Relaxed structures: Ti5TaAl2C4

The amount of Zn in Ti5TaAl2C4 was varied, by putting it in place of one Al atom (next to 6 Al, 3 Ta and 3 Ti) in cells of 48 and 24 atoms. In each cell the atoms and the lattice relaxed.

Ti5TaAl2C4 (P3m1), relaxed in RPBE (GPAW):
{"group": "P3m1", "cell": {"a": 3.108, "c": 18.789}, "sites": [["Al", "1b", "1/3", "2/3", 0.2519], ["Al", "1b", "1/3", "2/3", 0.7496], ["C", "1a", 0, 0, 0.5695], ["C", "1a", 0, 0, 0.9291], ["C", "1c", "2/3", "1/3", 0.0665], ["C", "1c", "2/3", "1/3", 0.4312], ["Ta", "1a", 0, 0, 0.1303], ["Ti", "1a", 0, 0, 0.3735], ["Ti", "1b", "1/3", "2/3", 0.5002], ["Ti", "1b", "1/3", "2/3", 0.9992], ["Ti", "1c", "2/3", "1/3", 0.6268], ["Ti", "1c", "2/3", "1/3", 0.8721]]}

Zn substituting for Al (next to 6 Al, 3 Ta and 3 Ti) in Ti5TaAl2C4 (P3m1), 12.5% Zn, relaxed in PBEsol (VASP):
{"group": "P3m1", "cell": {"a": 6.132, "c": 18.466}, "sites": [["Al", "1a", 0, 0, 0.7497], ["Al", "3d", 0.5001, 0.0002, 0.7497], ["Al", "3d", 0.5002, 0.0003, 0.252], ["C", "1b", "1/3", "2/3", 0.5694], ["C", "1b", "1/3", "2/3", 0.9293], ["C", "1c", "2/3", "1/3", 0.067], ["C", "1c", "2/3", "1/3", 0.4307], ["C", "3d", 0.1666, 0.3332, 0.4309], ["C", "3d", 0.1667, 0.3335, 0.0663], ["C", "3d", 0.3334, 0.1667, 0.5694], ["C", "3d", 0.3334, 0.1667, 0.9292], ["Ta", "1b", "1/3", "2/3", 0.13], ["Ta", "3d", 0.3323, 0.1661, 0.1301], ["Ti", "1a", 0, 0, 0.5002], ["Ti", "1a", 0, 0, 0.9991], ["Ti", "1b", "1/3", "2/3", 0.374], ["Ti", "1c", "2/3", "1/3", 0.627], ["Ti", "1c", "2/3", "1/3", 0.8723], ["Ti", "3d", 0.1666, 0.3332, 0.627], ["Ti", "3d", "1/6", 0.3333, 0.8722], ["Ti", "3d", 0.3331, 0.1665, 0.3734], ["Ti", "3d", 0.5, 0, 0.9991], ["Ti", "3d", 0.5001, 0.0003, 0.5003], ["Zn", "1a", 0, 0, 0.2525]]}

Zn substituting for Al (next to 6 Al, 3 Ta and 3 Ti) in Ti5TaAl2C4 (P3m1), 25% Zn, relaxed in PBEsol (VASP):
24
Lattice="3.0659 0 0 -1.5329 2.6551 0 0 0 36.8835" pbc="T T T"
Ti 0 1.77 0.02
C 1.533 0.885 1.266
Ta 0 0 2.431
Zn 0 1.77 4.651
Ti 0 0 6.858
C 1.533 0.885 7.905
Ti 0 1.77 9.194
C 0 0 10.468
Ti 1.533 0.885 11.533
Al 0 1.77 13.796
Ti 1.533 0.885 16.064
C 0 0 17.115
Ti 0 1.77 18.408
C 1.533 0.885 19.648
Ta 0 0 20.831
Al 0 1.77 23.095
Ti 0 0 25.34
C 1.533 0.885 26.408
Ti 0 1.77 27.681
C 0 0 28.96
Ti 1.533 0.885 30.02
Al 0 1.77 32.291
Ti 1.533 0.885 34.563
C 0 0 35.612

Zn substituting for Al (next to 6 Al, 3 Ta and 3 Ti) in Ti5TaAl2C4 (P3m1), 25% Zn, relaxed in RPBE (GPAW):
24
Lattice="3.1118 0 0 -1.5559 2.6949 0 0 0 37.5215" pbc="T T T"
Ti 0 1.797 -0.002
C 1.556 0.898 1.269
Ta 0 0 2.441
Zn 0 1.797 4.723
Ti 0 0 7.004
C 1.556 0.898 8.062
Ti 0 1.797 9.377
C 0 0 10.672
Ti 1.556 0.898 11.752
Al 0 1.797 14.054
Ti 1.556 0.898 16.356
C 0 0 17.425
Ti 0 1.797 18.742
C 1.556 0.898 20.006
Ta 0 0 21.203
Al 0 1.797 23.485
Ti 0 0 25.77
C 1.556 0.898 26.852
Ti 0 1.797 28.148
C 0 0 29.451
Ti 1.556 0.898 30.526
Al 0 1.797 32.833
Ti 1.556 0.898 35.142
C 0 0 36.204

Zn substituting for Al (next to 6 Al, 3 Ta and 3 Ti) in Ti5TaAl2C4 (P3m1), 25% Zn, relaxed in r2SCAN (GPAW):
24
Lattice="3.0834 0 0 -1.5417 2.6703 0 0 0 37.1416" pbc="T T T"
Ti 0 1.78 0.021
C 1.542 0.89 1.289
Ta 0 0 2.45
Zn 0 1.78 4.678
Ti 0 0 6.893
C 1.542 0.89 7.952
Ti 0 1.78 9.258
C 0 0 10.545
Ti 1.542 0.89 11.624
Al 0 1.78 13.895
Ti 1.542 0.89 16.167
C 0 0 17.235
Ti 0 1.78 18.542
C 1.542 0.89 19.803
Ta 0 0 20.988
Al 0 1.78 23.247
Ti 0 0 25.504
C 1.542 0.89 26.586
Ti 0 1.78 27.873
C 0 0 29.168
Ti 1.542 0.89 30.24
Al 0 1.78 32.518
Ti 1.542 0.89 34.797
C 0 0 35.857
